Mg2SbCl (R3m)

Mg2SbCl was built from Mg2PCl (R3m; itself made from ZnSe by substitution) by replacing P by Sb.

How was it computed?
VASP relaxed the cell in PBEsol, with PBE PAW potentials (Mg, Cl, Sb), a 450 eV cutoff, Gaussian smearing of 0.02 eV. That geometry also served for the hybrid HSE06 (VASP). A copy was also relaxed with the machine-learned potential MACE-MPA-0.

Computing times, on virtual CPUs of a shared server
Method | k-points | One run
PBEsol (VASP) | 8×8×8 | not given
r2SCAN (GPAW) | 8×8×8 | 3.3 min on 2 CPUs
HSE06 (VASP) | 4×4×4 | not given
MACE-MPA-0 | n/a | 1.9 s on 1 CPU
One run is the wall time to compute the 4-atom cell from scratch, at fixed geometry with those k-points, plus any analysis of its bands, orbitals and charges, which differs between methods.

The cell's proportions changed by 40% as it relaxed. A machine-learned potential finds that this structure, once disturbed, distorts and gains at least 199 meV per atom.

Where are the atoms?
data_Mg2SbCl
_symmetry_space_group_name_H-M 'R3m'
_symmetry_Int_Tables_number 160
_cell_length_a 4.768
_cell_length_b 4.768
_cell_length_c 15.405
_cell_angle_alpha 90
_cell_angle_beta 90
_cell_angle_gamma 120
loop_
_atom_site_label
_atom_site_fract_x
_atom_site_fract_y
_atom_site_fract_z
Mg1 0 0 0.9908
Mg2 0 0 0.4593
Sb1 0 0 0.6474
Cl1 0 0 0.1525

What does the calculation predict?
Property | Method and value
Band gap (eV) | PBEsol gives 0.55, HSE06 gives 1.12
Formation energy (eV/atom) | PBEsol gives −0.661, MACE-MPA-0 gives −0.694
Volume per atom (Å³) | PBEsol gives 25.28, MACE-MPA-0 gives 26.64
Harmonic-mean electron mass (m_e) | PBEsol gives 0.287
Harmonic-mean hole mass (m_e) | PBEsol gives 0.22

In PBEsol the gap is indirect; the valence edge is mainly Sb p; the conduction edge is mainly Mg s and Sb p.

What is known of its stability?
At 0 K, PBEsol finds it unstable against strain, though PBEsol in the program GPAW finds no imaginary vibration at the zone centre.